Relaxed structures: TiWO5

Biaxial strain was applied to TiWO5 in the (010) plane. Positive strain is tensile. Indices refer to the conventional cell of the ordered crystal (Pmn21). The atoms and the rest of the lattice relaxed, so that the only stress is the imposed one.

TiWO5 (Pmn21), relaxed in PBE (CP2K):
{"group": "Pmn2_1", "cell": {"a": 3.794, "b": 3.915, "c": 12.675}, "sites": [["O", "2a", 0, 0.0124, 0.3274], ["O", "2a", 0, 0.4796, 0.8478], ["O", "2a", 0, 0.5016, 0.1454], ["O", "2a", 0, 0.9859, 0.9906], ["O", "2a", 0, 0.9987, 0.6936], ["Ti", "2a", 0, 0.9342, 0.1454], ["W", "2a", 0, 0.9276, 0.8497]]}

TiWO5 (Pmn21), -1% biaxial strain in the (010) plane, relaxed in PBEsol (Quantum ESPRESSO):
{"group": "Pmn2_1", "cell": {"a": 3.737, "b": 3.883, "c": 12.388}, "sites": [["O", "2a", 0, 0.0125, 0.3256], ["O", "2a", 0, 0.4699, 0.8477], ["O", "2a", 0, 0.496, 0.1481], ["O", "2a", 0, 0.982, 0.9923], ["O", "2a", 0, 0.9984, 0.6909], ["Ti", "2a", 0, 0.9309, 0.1466], ["W", "2a", 0, 0.9207, 0.8489]]}

TiWO5 (Pmn21), -1% biaxial strain in the (010) plane, relaxed in PBE (CP2K):
{"group": "Pmn2_1", "cell": {"a": 3.756, "b": 3.949, "c": 12.55}, "sites": [["O", "2a", 0, 0.0131, 0.3269], ["O", "2a", 0, 0.4759, 0.8482], ["O", "2a", 0, 0.4998, 0.1458], ["O", "2a", 0, 0.9846, 0.991], ["O", "2a", 0, 0.9979, 0.6928], ["Ti", "2a", 0, 0.9274, 0.1456], ["W", "2a", 0, 0.9181, 0.8496]]}

TiWO5 (Pmn21), -0.5% biaxial strain in the (010) plane, relaxed in PBEsol (Quantum ESPRESSO):
{"group": "Pmn2_1", "cell": {"a": 3.755, "b": 3.869, "c": 12.45}, "sites": [["O", "2a", 0, 0.0127, 0.3258], ["O", "2a", 0, 0.4721, 0.8475], ["O", "2a", 0, 0.4982, 0.1479], ["O", "2a", 0, 0.9834, 0.9921], ["O", "2a", 0, 0.9981, 0.6913], ["Ti", "2a", 0, 0.9355, 0.1464], ["W", "2a", 0, 0.9257, 0.849]]}

TiWO5 (Pmn21), -0.5% biaxial strain in the (010) plane, relaxed in PBE (CP2K):
{"group": "Pmn2_1", "cell": {"a": 3.775, "b": 3.93, "c": 12.613}, "sites": [["O", "2a", 0, 0.0124, 0.3272], ["O", "2a", 0, 0.4778, 0.848], ["O", "2a", 0, 0.5002, 0.1456], ["O", "2a", 0, 0.9851, 0.9908], ["O", "2a", 0, 0.9987, 0.6932], ["Ti", "2a", 0, 0.9306, 0.1455], ["W", "2a", 0, 0.9231, 0.8497]]}

TiWO5 (Pmn21), +0.5% biaxial strain in the (010) plane, relaxed in PBEsol (Quantum ESPRESSO):
{"group": "Pmn2_1", "cell": {"a": 3.793, "b": 3.844, "c": 12.575}, "sites": [["O", "2a", 0, 0.0122, 0.3262], ["O", "2a", 0, 0.4764, 0.8472], ["O", "2a", 0, 0.5017, 0.1472], ["O", "2a", 0, 0.9858, 0.9916], ["O", "2a", 0, 0.998, 0.6922], ["Ti", "2a", 0, 0.943, 0.1463], ["W", "2a", 0, 0.9353, 0.8492]]}

TiWO5 (Pmn21), +0.5% biaxial strain in the (010) plane, relaxed in PBE (CP2K):
{"group": "Pmn2_1", "cell": {"a": 3.812, "b": 3.9, "c": 12.74}, "sites": [["O", "2a", 0, 0.0121, 0.3277], ["O", "2a", 0, 0.4809, 0.8476], ["O", "2a", 0, 0.5028, 0.1451], ["O", "2a", 0, 0.9865, 0.9903], ["O", "2a", 0, 0.9989, 0.6941], ["Ti", "2a", 0, 0.9376, 0.1454], ["W", "2a", 0, 0.9317, 0.8498]]}

TiWO5 (Pmn21), +1% biaxial strain in the (010) plane, relaxed in PBEsol (Quantum ESPRESSO):
{"group": "Pmn2_1", "cell": {"a": 3.812, "b": 3.834, "c": 12.638}, "sites": [["O", "2a", 0, 0.0118, 0.3264], ["O", "2a", 0, 0.4784, 0.8471], ["O", "2a", 0, 0.5032, 0.1469], ["O", "2a", 0, 0.9868, 0.9914], ["O", "2a", 0, 0.9981, 0.6926], ["Ti", "2a", 0, 0.9461, 0.1463], ["W", "2a", 0, 0.9397, 0.8493]]}

TiWO5 (Pmn21), +1% biaxial strain in the (010) plane, relaxed in PBE (CP2K):
{"group": "Pmn2_1", "cell": {"a": 3.831, "b": 3.889, "c": 12.803}, "sites": [["O", "2a", 0, 0.0119, 0.3279], ["O", "2a", 0, 0.4824, 0.8474], ["O", "2a", 0, 0.5043, 0.1448], ["O", "2a", 0, 0.9873, 0.99], ["O", "2a", 0, 0.9989, 0.6945], ["Ti", "2a", 0, 0.9408, 0.1455], ["W", "2a", 0, 0.9355, 0.85]]}

TiWO5 (Pmn21), +1% biaxial strain in the (010) plane, other dimensions held, relaxed in PBEsol (Quantum ESPRESSO):
{"group": "Pmn2_1", "cell": {"a": 3.812, "b": 3.855, "c": 12.638}, "sites": [["O", "2a", 0, 0.0127, 0.3262], ["O", "2a", 0, 0.4783, 0.8472], ["O", "2a", 0, 0.5043, 0.1469], ["O", "2a", 0, 0.9863, 0.9913], ["O", "2a", 0, 0.9982, 0.6927], ["Ti", "2a", 0, 0.9438, 0.1464], ["W", "2a", 0, 0.9361, 0.8493]]}

TiWO5 (Pmn21), +1% biaxial strain in the (010) plane, other dimensions held, relaxed in PBE (CP2K):
{"group": "Pmn2_1", "cell": {"a": 3.831, "b": 3.915, "c": 12.803}, "sites": [["O", "2a", 0, 0.0128, 0.3277], ["O", "2a", 0, 0.4829, 0.8476], ["O", "2a", 0, 0.5059, 0.1448], ["O", "2a", 0, 0.9869, 0.9899], ["O", "2a", 0, 0.9989, 0.6946], ["Ti", "2a", 0, 0.9386, 0.1455], ["W", "2a", 0, 0.932, 0.8499]]}
